Computed properties of Sc3Au3Zn2Sn (Amm2)

This crystal was built from ScAuIn (P-62m) by replacing In by Sn, then replacing 66.7% of the Sn by Zn in an ordered pattern.

Structure relaxed by r2SCAN in our DFT code. Relaxed separately: the hybrid HSE06 (our DFT code), PBEsol (our DFT code) and the machine-learned potential PET-MAD-S 1.6.

Computing times, on virtual CPUs of a shared AMD EPYC server
Method | k-points | One run
r2SCAN (our DFT code) | 5×5×8 | 91 s on 1 CPU
r2SCAN (VASP) | 5×5×8 | not given
PBEsol (our DFT code) | 5×5×8 | 54 s on 1 CPU
r2SCAN+D3(BJ)+SOC (our DFT code) | 5×5×8 | 2.5 min on 2 CPUs
HSE06 (our DFT code) | 5×5×8 | 83 s on 6 CPUs
PET-MAD-S 1.6 | n/a | under 1 s on 1 CPU
One run is the wall time to compute the 9-atom cell from scratch, at fixed geometry with those k-points, plus any analysis of its bands, orbitals and charges, which differs between methods.

HSE06 tends to make a metal's bands too wide and its moments too large, so a GGA is often nearer to measurement. The density of states is a broadened average over interpolated bands, and can be 20% or more from the value at the Fermi level itself.

The crystal is orthorhombic, Amm2 (No. 38), with a = 3.507 Å, b = 12.779 Å, c = 7.579 Å. Its sites are Sc 4d (0, 0.2044, 0.196), 2a (0, 0, 0.621); Zn 4e (1/2, 0.3611, 0.362); Sn 2b (1/2, 0, 0.269); Au 2a (0, 0, 0.983), 4e (1/2, 0.3313, 0.006).

Property | r2SCAN | HSE06 | PBEsol | PET-MAD-S 1.6
Formation energy (eV/atom) | −0.714 | −0.706 | −0.694 | −0.706
Volume per atom (Å³) | 18.87 | 19.00 | 18.43 | 18.85
Bulk modulus (GPa) | n/a | n/a | n/a | 98
Density of states within 0.4 eV of E_F (states/eV per atom) | 0.43 | 0.33 | 0.46 | n/a

It has no band gap in r2SCAN. It has none in HSE06 either.

At 0 K, PET-MAD-S 1.6 finds it unstable, with imaginary vibration in a supercell of 18 atoms (down to 29i cm⁻¹).